Relaxed structures: Fe2Co2PtNi

One point defect at a time was put into Fe2Co2PtNi: Ni-on-Co antisite (11-fold site); Pt-on-Ni antisite; Co-on-Pt antisite. The perfect cell has 36 atoms. Its lattice was held, and the atoms relaxed.

Fe2Co2PtNi (P3m1), spin-polarized, relaxed in r2SCAN:
{"group": "P3m1", "cell": {"a": 4.064, "c": 5.056}, "sites": [["Co", "1b", "1/3", "2/3", 0.1735], ["Co", "1c", "2/3", "1/3", 0.8707], ["Fe", "1a", 0, 0, 0.9814], ["Fe", "1c", "2/3", "1/3", 0.3504], ["Ni", "1a", 0, 0, 0.4546], ["Pt", "1b", "1/3", "2/3", 0.6694]]}

Fe2Co2PtNi (P3m1), spin-polarized, relaxed in PBEsol:
{"group": "P3m1", "cell": {"a": 4.014, "c": 4.993}, "sites": [["Co", "1b", "1/3", "2/3", 0.1694], ["Co", "1c", "2/3", "1/3", 0.896], ["Fe", "1a", 0, 0, 0.961], ["Fe", "1c", "2/3", "1/3", 0.3652], ["Ni", "1a", 0, 0, 0.4417], ["Pt", "1b", "1/3", "2/3", 0.6668]]}

Fe2Co2PtNi (P3m1), spin-polarized, relaxed in r2SCAN+rVV10:
{"group": "P3m1", "cell": {"a": 4.049, "c": 5.038}, "sites": [["Co", "1b", "1/3", "2/3", 0.1734], ["Co", "1c", "2/3", "1/3", 0.871], ["Fe", "1a", 0, 0, 0.981], ["Fe", "1c", "2/3", "1/3", 0.3507], ["Ni", "1a", 0, 0, 0.4545], ["Pt", "1b", "1/3", "2/3", 0.6693]]}

A neutral Ni-on-Co antisite (11-fold site) in Fe2Co2PtNi (P3m1), 36-atom cell, spin-polarized, relaxed in r2SCAN:
{"group": "P31m", "cell": {"a": 7.039, "c": 10.112}, "sites": [["Co", "1a", 0, 0, 0.053], ["Co", "2b", "1/3", "2/3", 0.0693], ["Co", "2b", "1/3", "2/3", 0.5705], ["Co", "3c", 0, 0.6688, 0.9134], ["Co", "3c", 0, 0.6698, 0.4142], ["Fe", "1a", 0, 0, 0.3099], ["Fe", "1a", 0, 0, 0.8157], ["Fe", "2b", "1/3", "2/3", 0.329], ["Fe", "2b", "1/3", "2/3", 0.829], ["Fe", "3c", 0, 0.3342, 0.0098], ["Fe", "3c", 0, 0.3367, 0.512], ["Ni", "1a", 0, 0, 0.5447], ["Ni", "3c", 0, 0.3377, 0.2743], ["Ni", "3c", 0, 0.3414, 0.7726], ["Pt", "3c", 0, 0.6716, 0.1657], ["Pt", "3c", 0, 0.6771, 0.6651]]}

A neutral Ni-on-Co antisite (11-fold site) in Fe2Co2PtNi (P3m1), 36-atom cell, spin-polarized, relaxed in PBEsol:
{"group": "P31m", "cell": {"a": 6.952, "c": 9.985}, "sites": [["Co", "1a", 0, 0, 0.0484], ["Co", "2b", "1/3", "2/3", 0.053], ["Co", "2b", "1/3", "2/3", 0.5541], ["Co", "3c", 0, 0.6669, 0.4158], ["Co", "3c", 0, 0.6678, 0.9154], ["Fe", "1a", 0, 0, 0.3097], ["Fe", "1a", 0, 0, 0.814], ["Fe", "2b", "1/3", "2/3", 0.3184], ["Fe", "2b", "1/3", "2/3", 0.8192], ["Fe", "3c", 0, 0.3337, 0.0199], ["Fe", "3c", 0, 0.3356, 0.5201], ["Ni", "1a", 0, 0, 0.5467], ["Ni", "3c", 0, 0.3342, 0.2803], ["Ni", "3c", 0, 0.336, 0.7794], ["Pt", "3c", 0, 0.6679, 0.1667], ["Pt", "3c", 0, 0.67, 0.6663]]}

A neutral Ni-on-Co antisite (11-fold site) in Fe2Co2PtNi (P3m1), 36-atom cell, spin-polarized, relaxed in r2SCAN+rVV10:
{"group": "P31m", "cell": {"a": 7.013, "c": 10.075}, "sites": [["Co", "1a", 0, 0, 0.0531], ["Co", "2b", "1/3", "2/3", 0.0691], ["Co", "2b", "1/3", "2/3", 0.5703], ["Co", "3c", 0, 0.6688, 0.9135], ["Co", "3c", 0, 0.6698, 0.4142], ["Fe", "1a", 0, 0, 0.3101], ["Fe", "1a", 0, 0, 0.8156], ["Fe", "2b", "1/3", "2/3", 0.3288], ["Fe", "2b", "1/3", "2/3", 0.8288], ["Fe", "3c", 0, 0.3342, 0.01], ["Fe", "3c", 0, 0.3367, 0.5121], ["Ni", "1a", 0, 0, 0.545], ["Ni", "3c", 0, 0.3376, 0.2743], ["Ni", "3c", 0, 0.3413, 0.7726], ["Pt", "3c", 0, 0.6716, 0.1657], ["Pt", "3c", 0, 0.6769, 0.6652]]}

A neutral Pt-on-Ni antisite in Fe2Co2PtNi (P3m1), 36-atom cell, spin-polarized, relaxed in r2SCAN:
{"group": "P31m", "cell": {"a": 7.039, "c": 10.112}, "sites": [["Co", "3c", 0, 0.3319, 0.9136], ["Co", "3c", 0, 0.336, 0.4123], ["Co", "3c", 0, 0.6696, 0.0657], ["Co", "3c", 0, 0.68, 0.5645], ["Fe", "1a", 0, 0, 0.011], ["Fe", "1a", 0, 0, 0.4956], ["Fe", "2b", "1/3", "2/3", 0.0135], ["Fe", "2b", "1/3", "2/3", 0.5113], ["Fe", "3c", 0, 0.6595, 0.8287], ["Fe", "3c", 0, 0.6684, 0.3245], ["Ni", "1a", 0, 0, 0.264], ["Ni", "2b", "1/3", "2/3", 0.2757], ["Ni", "2b", "1/3", "2/3", 0.7795], ["Pt", "1a", 0, 0, 0.7575], ["Pt", "3c", 0, 0.3378, 0.1656], ["Pt", "3c", 0, 0.355, 0.6625]]}

A neutral Pt-on-Ni antisite in Fe2Co2PtNi (P3m1), 36-atom cell, spin-polarized, relaxed in PBEsol:
{"group": "P31m", "cell": {"a": 6.952, "c": 9.985}, "sites": [["Co", "3c", 0, 0.3306, 0.9158], ["Co", "3c", 0, 0.3355, 0.414], ["Co", "3c", 0, 0.6657, 0.0531], ["Co", "3c", 0, 0.6727, 0.5511], ["Fe", "1a", 0, 0, 0.0286], ["Fe", "1a", 0, 0, 0.5128], ["Fe", "2b", "1/3", "2/3", 0.0203], ["Fe", "2b", "1/3", "2/3", 0.519], ["Fe", "3c", 0, 0.6554, 0.8205], ["Fe", "3c", 0, 0.6673, 0.3173], ["Ni", "1a", 0, 0, 0.278], ["Ni", "2b", "1/3", "2/3", 0.279], ["Ni", "2b", "1/3", "2/3", 0.781], ["Pt", "1a", 0, 0, 0.7753], ["Pt", "3c", 0, 0.3339, 0.1667], ["Pt", "3c", 0, 0.3465, 0.6637]]}

A neutral Pt-on-Ni antisite in Fe2Co2PtNi (P3m1), 36-atom cell, spin-polarized, relaxed in r2SCAN+rVV10:
{"group": "P31m", "cell": {"a": 7.013, "c": 10.075}, "sites": [["Co", "3c", 0, 0.3318, 0.9137], ["Co", "3c", 0, 0.3361, 0.4124], ["Co", "3c", 0, 0.6695, 0.0656], ["Co", "3c", 0, 0.6799, 0.5643], ["Fe", "1a", 0, 0, 0.0114], ["Fe", "1a", 0, 0, 0.4959], ["Fe", "2b", "1/3", "2/3", 0.0136], ["Fe", "2b", "1/3", "2/3", 0.5115], ["Fe", "3c", 0, 0.6594, 0.8284], ["Fe", "3c", 0, 0.6684, 0.3243], ["Ni", "1a", 0, 0, 0.2641], ["Ni", "2b", "1/3", "2/3", 0.2756], ["Ni", "2b", "1/3", "2/3", 0.7794], ["Pt", "1a", 0, 0, 0.7578], ["Pt", "3c", 0, 0.3378, 0.1656], ["Pt", "3c", 0, 0.3548, 0.6626]]}

A neutral Co-on-Pt antisite in Fe2Co2PtNi (P3m1), 36-atom cell, spin-polarized, relaxed in r2SCAN:
{"group": "P31m", "cell": {"a": 7.039, "c": 10.112}, "sites": [["Co", "1a", 0, 0, 0.4188], ["Co", "1a", 0, 0, 0.6617], ["Co", "1a", 0, 0, 0.9059], ["Co", "2b", "1/3", "2/3", 0.4139], ["Co", "2b", "1/3", "2/3", 0.9138], ["Co", "3c", 0, 0.3193, 0.5731], ["Co", "3c", 0, 0.3343, 0.0648], ["Fe", "3c", 0, 0.3309, 0.3267], ["Fe", "3c", 0, 0.3423, 0.8266], ["Fe", "3c", 0, 0.6597, 0.5087], ["Fe", "3c", 0, 0.6692, 0.0066], ["Ni", "3c", 0, 0.6656, 0.2734], ["Ni", "3c", 0, 0.6855, 0.7633], ["Pt", "1a", 0, 0, 0.1652], ["Pt", "2b", "1/3", "2/3", 0.1655], ["Pt", "2b", "1/3", "2/3", 0.6663]]}

A neutral Co-on-Pt antisite in Fe2Co2PtNi (P3m1), 36-atom cell, spin-polarized, relaxed in PBEsol:
{"group": "P31m", "cell": {"a": 6.952, "c": 9.985}, "sites": [["Co", "1a", 0, 0, 0.4193], ["Co", "1a", 0, 0, 0.664], ["Co", "1a", 0, 0, 0.9071], ["Co", "2b", "1/3", "2/3", 0.4152], ["Co", "2b", "1/3", "2/3", 0.915], ["Co", "3c", 0, 0.3149, 0.5631], ["Co", "3c", 0, 0.3337, 0.053], ["Fe", "3c", 0, 0.3311, 0.3208], ["Fe", "3c", 0, 0.3392, 0.8192], ["Fe", "3c", 0, 0.6561, 0.5163], ["Fe", "3c", 0, 0.6676, 0.0161], ["Ni", "3c", 0, 0.666, 0.2784], ["Ni", "3c", 0, 0.6776, 0.7728], ["Pt", "1a", 0, 0, 0.1655], ["Pt", "2b", "1/3", "2/3", 0.1663], ["Pt", "2b", "1/3", "2/3", 0.6662]]}

A neutral Co-on-Pt antisite in Fe2Co2PtNi (P3m1), 36-atom cell, spin-polarized, relaxed in r2SCAN+rVV10:
{"group": "P31m", "cell": {"a": 7.013, "c": 10.075}, "sites": [["Co", "1a", 0, 0, 0.4188], ["Co", "1a", 0, 0, 0.6617], ["Co", "1a", 0, 0, 0.9058], ["Co", "2b", "1/3", "2/3", 0.4141], ["Co", "2b", "1/3", "2/3", 0.9139], ["Co", "3c", 0, 0.3194, 0.5729], ["Co", "3c", 0, 0.3343, 0.0647], ["Fe", "3c", 0, 0.331, 0.3266], ["Fe", "3c", 0, 0.3422, 0.8266], ["Fe", "3c", 0, 0.6597, 0.5089], ["Fe", "3c", 0, 0.6691, 0.0066], ["Ni", "3c", 0, 0.6657, 0.2732], ["Ni", "3c", 0, 0.6853, 0.7633], ["Pt", "1a", 0, 0, 0.1652], ["Pt", "2b", "1/3", "2/3", 0.1657], ["Pt", "2b", "1/3", "2/3", 0.6664]]}
